Crystal record: Nb2Ta3C5 (R3m)

This crystal was derived from Nb2Si3C5 (R3m; itself made from SiC by substitution) by replacing Si by Ta.

How was it computed?
The geometry is from PBEsol (Quantum ESPRESSO, 80 Ry cutoff) under symmetry constraints. Values from the machine-learned potential PET-OMAD-S follow a separate relaxation.

Computing times, on virtual CPUs of a shared server
Method | k-points | One run
PBEsol (Quantum ESPRESSO) | 11×11×11 | 4.2 min on 16 CPUs
LAK (VASP) | 11×11×11 | not given
PET-OMAD-S | n/a | under 1 s on 1 CPU
One run is the wall time to compute the 10-atom cell from scratch, at fixed geometry with those k-points, plus any analysis of its bands, orbitals and charges, which differs between methods.

The cell's proportions changed by 33% as it relaxed. A machine-learned potential finds that this structure, once disturbed, distorts and gains at least 505 meV per atom. The density of states is a broadened average over interpolated bands, and can be 20% or more from the value at the Fermi level itself. The formation energy's elemental references include diamond-cubic C.

What does the calculation predict?
Formation energy (eV/atom): PBEsol gives −0.083, PET-OMAD-S gives −0.089
Volume per atom (Å³): PBEsol gives 13.10, PET-OMAD-S gives 12.78
Density of states at E_F (states/eV per atom): PBEsol gives 0.44

It has no band gap in PBEsol, and the states at the Fermi level are mainly Ta d and Nb d.

What is known of its stability?
At 0 K, PET-OMAD-S finds it unstable against strain.

Where are the atoms?
data_Nb2Ta3C5
_symmetry_space_group_name_H-M 'R3m'
_symmetry_Int_Tables_number 160
_cell_length_a 3.612
_cell_length_b 3.612
_cell_length_c 34.79
_cell_angle_alpha 90
_cell_angle_beta 90
_cell_angle_gamma 120
loop_
_atom_site_label
_atom_site_fract_x
_atom_site_fract_y
_atom_site_fract_z
C1 0 0 0.8656
C2 0 0 0.5998
C3 0 0 0.3883
C4 0 0 0.1239
C5 0 0 0.9917
Ta1 0 0 0.9277
Ta2 0 0 0.6596
Ta3 0 0 0.4504
Nb1 0 0 0.1849
Nb2 0 0 0.0581